Relaxed structures: SnGe3

In SnGe3, one Ge atom in 27 (site 3 of 9) was replaced by Al, P or Ga. All runs used one cell of 36 atoms, in which the atoms and the lattice relaxed.

SnGe3 (P3m1), relaxed in PBEsol:
{"group": "P3m1", "cell": {"a": 4.154, "c": 20.615}, "sites": [["Ge", "1a", 0, 0, 0.1914], ["Ge", "1a", 0, 0, 0.5238], ["Ge", "1a", 0, 0, 0.6442], ["Ge", "1a", 0, 0, 0.9775], ["Ge", "1b", "1/3", "2/3", 0.0151], ["Ge", "1b", "1/3", "2/3", 0.3668], ["Ge", "1b", "1/3", "2/3", 0.4864], ["Ge", "1b", "1/3", "2/3", 0.6816], ["Ge", "1b", "1/3", "2/3", 0.8013], ["Sn", "1a", 0, 0, 0.3193], ["Sn", "1a", 0, 0, 0.8486], ["Sn", "1b", "1/3", "2/3", 0.144]]}

Al substituting for Ge (site 3 of 9) in SnGe3 (P3m1), 1 in 27, relaxed in PBEsol:
{"group": "P31m", "cell": {"a": 7.186, "c": 20.682}, "sites": [["Al", "1a", 0, 0, 0.3193], ["Ge", "1a", 0, 0, 0.2], ["Ge", "1a", 0, 0, 0.5115], ["Ge", "1a", 0, 0, 0.6308], ["Ge", "1a", 0, 0, 0.986], ["Ge", "2b", "1/3", "2/3", 0.2008], ["Ge", "2b", "1/3", "2/3", 0.3202], ["Ge", "2b", "1/3", "2/3", 0.5142], ["Ge", "2b", "1/3", "2/3", 0.6331], ["Ge", "2b", "1/3", "2/3", 0.9843], ["Ge", "3c", 0, 0.3321, 0.8082], ["Ge", "3c", 0, 0.335, 0.3555], ["Ge", "3c", 0, 0.3351, 0.0221], ["Ge", "3c", 0, 0.3367, 0.4751], ["Sn", "1a", 0, 0, 0.8574], ["Sn", "2b", "1/3", "2/3", 0.8559], ["Sn", "3c", 0, 0.3316, 0.6811], ["Sn", "3c", 0, 0.3324, 0.1506]]}

P substituting for Ge (site 3 of 9) in SnGe3 (P3m1), 1 in 27, relaxed in PBEsol:
{"group": "P31m", "cell": {"a": 7.194, "c": 20.578}, "sites": [["Ge", "1a", 0, 0, 0.2023], ["Ge", "1a", 0, 0, 0.5152], ["Ge", "1a", 0, 0, 0.6349], ["Ge", "1a", 0, 0, 0.9842], ["Ge", "2b", "1/3", "2/3", 0.1976], ["Ge", "2b", "1/3", "2/3", 0.3165], ["Ge", "2b", "1/3", "2/3", 0.5116], ["Ge", "2b", "1/3", "2/3", 0.6318], ["Ge", "2b", "1/3", "2/3", 0.9868], ["Ge", "3c", 0, 0.3275, 0.3557], ["Ge", "3c", 0, 0.3297, 0.4762], ["Ge", "3c", 0, 0.3306, 0.0224], ["Ge", "3c", 0, 0.3351, 0.8088], ["P", "1a", 0, 0, 0.3187], ["Sn", "1a", 0, 0, 0.8549], ["Sn", "2b", "1/3", "2/3", 0.8573], ["Sn", "3c", 0, 0.3318, 0.1518], ["Sn", "3c", 0, 0.3355, 0.6807]]}

Ga substituting for Ge (site 3 of 9) in SnGe3 (P3m1), 1 in 27, relaxed in PBEsol:
{"group": "P31m", "cell": {"a": 7.178, "c": 20.678}, "sites": [["Ga", "1a", 0, 0, 0.3194], ["Ge", "1a", 0, 0, 0.2013], ["Ge", "1a", 0, 0, 0.5118], ["Ge", "1a", 0, 0, 0.631], ["Ge", "1a", 0, 0, 0.9858], ["Ge", "2b", "1/3", "2/3", 0.2007], ["Ge", "2b", "1/3", "2/3", 0.32], ["Ge", "2b", "1/3", "2/3", 0.5139], ["Ge", "2b", "1/3", "2/3", 0.6328], ["Ge", "2b", "1/3", "2/3", 0.9845], ["Ge", "3c", 0, 0.332, 0.3553], ["Ge", "3c", 0, 0.3324, 0.8081], ["Ge", "3c", 0, 0.3348, 0.0224], ["Ge", "3c", 0, 0.3359, 0.475], ["Sn", "1a", 0, 0, 0.8572], ["Sn", "2b", "1/3", "2/3", 0.856], ["Sn", "3c", 0, 0.3317, 0.1508], ["Sn", "3c", 0, 0.332, 0.681]]}
